Relaxed structures: In2AlAs3

In In2AlAs3, one Al atom in 4 was replaced by Ge or Sn. All runs used one cell of 24 atoms, in which the atoms and the lattice relaxed.

Ge substituting for Al in In2AlAs3 (P3m1), 1 in 4, relaxed in PBE (Quantum ESPRESSO):
{"group": "P3m1", "cell": {"a": 8.588, "c": 10.441}, "sites": [["Al", "3d", 0.5007, 0.0013, 0.5823], ["As", "1a", 0, 0, 0.3468], ["As", "1b", "1/3", "2/3", 0.0014], ["As", "1c", "2/3", "1/3", 0.653], ["As", "3d", 0, 0.5, 0.346], ["As", "3d", 0.1716, 0.3432, 0.6529], ["As", "3d", 0.3326, 0.1663, 0.0002], ["Ge", "1a", 0, 0, 0.5881], ["In", "1b", "1/3", "2/3", 0.2565], ["In", "1c", "2/3", "1/3", 0.9109], ["In", "3d", 0.1672, 0.3343, 0.9103], ["In", "3d", 0.3344, 0.1672, 0.2561]]}

Sn substituting for Al in In2AlAs3 (P3m1), 1 in 4, relaxed in PBE (Quantum ESPRESSO):
{"group": "P3m1", "cell": {"a": 8.639, "c": 10.501}, "sites": [["Al", "3d", 0.501, 0.0019, 0.5822], ["As", "1a", 0, 0, 0.3329], ["As", "1b", "1/3", "2/3", 0.0068], ["As", "1c", "2/3", "1/3", 0.6515], ["As", "3d", 0.1783, 0.3566, 0.6574], ["As", "3d", 0.3346, 0.1673, 0.9979], ["As", "3d", 0.5003, 0.0007, 0.3466], ["In", "1b", "1/3", "2/3", 0.2604], ["In", "1c", "2/3", "1/3", 0.9075], ["In", "3d", 0.1684, 0.3368, 0.914], ["In", "3d", 0.3377, 0.1689, 0.2529], ["Sn", "1a", 0, 0, 0.5884]]}
